Au5Al3 (P4/mmm)

The starting structure is a calculated one from the Alexandria database (agm005534798).

r2SCAN: meta-GGA DFT (our DFT code), gave the structure
PBEsol: plane-wave DFT (VASP), relaxed for itself
MACE-MPA-0: machine-learned potential, relaxed for itself

Computing times, on virtual CPUs of a shared AMD EPYC server
Method | k-points | One run
r2SCAN (our DFT code) | 12×12×4 | 71 s on 1 CPU
r2SCAN (VASP) | 12×12×4 | not given
PBEsol (VASP) | 12×12×4 | not given
r2SCAN-L (VASP) | 12×12×4 | not given
r2SCAN+SOC (our DFT code) | 12×12×4 | 2.3 min on 2 CPUs
HSE06 (our DFT code) | 10×10×3 | 65 s on 6 CPUs
MACE-MPA-0 | n/a | under 1 s on 1 CPU
One run is the wall time to compute the 8-atom cell from scratch, at fixed geometry with those k-points, plus any analysis of its bands, orbitals and charges, which differs between methods.

A machine-learned potential finds that this structure, once disturbed, distorts and gains at least 8 meV per atom. The density of states is a broadened average over interpolated bands, and can be 20% or more from the value at the Fermi level itself.

data_Au5Al3
_symmetry_space_group_name_H-M 'P4/mmm'
_symmetry_Int_Tables_number 123
_cell_length_a 3.4
_cell_length_b 3.4
_cell_length_c 11.364
_cell_angle_alpha 90
_cell_angle_beta 90
_cell_angle_gamma 90
loop_
_atom_site_label
_atom_site_fract_x
_atom_site_fract_y
_atom_site_fract_z
Al1 0 0 0.5
Al2 0.5 0.5 0.1325
Au1 0 0 0
Au2 0 0 0.2415
Au3 0.5 0.5 0.3805

Method | Formation energy (eV/atom) | Volume per atom (Å³) | Bulk modulus (GPa) | Density of states at E_F (states/eV per atom)
r2SCAN | −0.309 | 16.42 | n/a | 0.22
PBEsol | −0.363 | 16.18 | n/a | 0.23
MACE-MPA-0 | −0.312 | 16.81 | 134 | n/a

It has no band gap in r2SCAN. It has none in HSE06 either.

At 0 K, MACE-MPA-0 finds it unstable, with imaginary vibration in a supercell of 32 atoms (down to 29i cm⁻¹).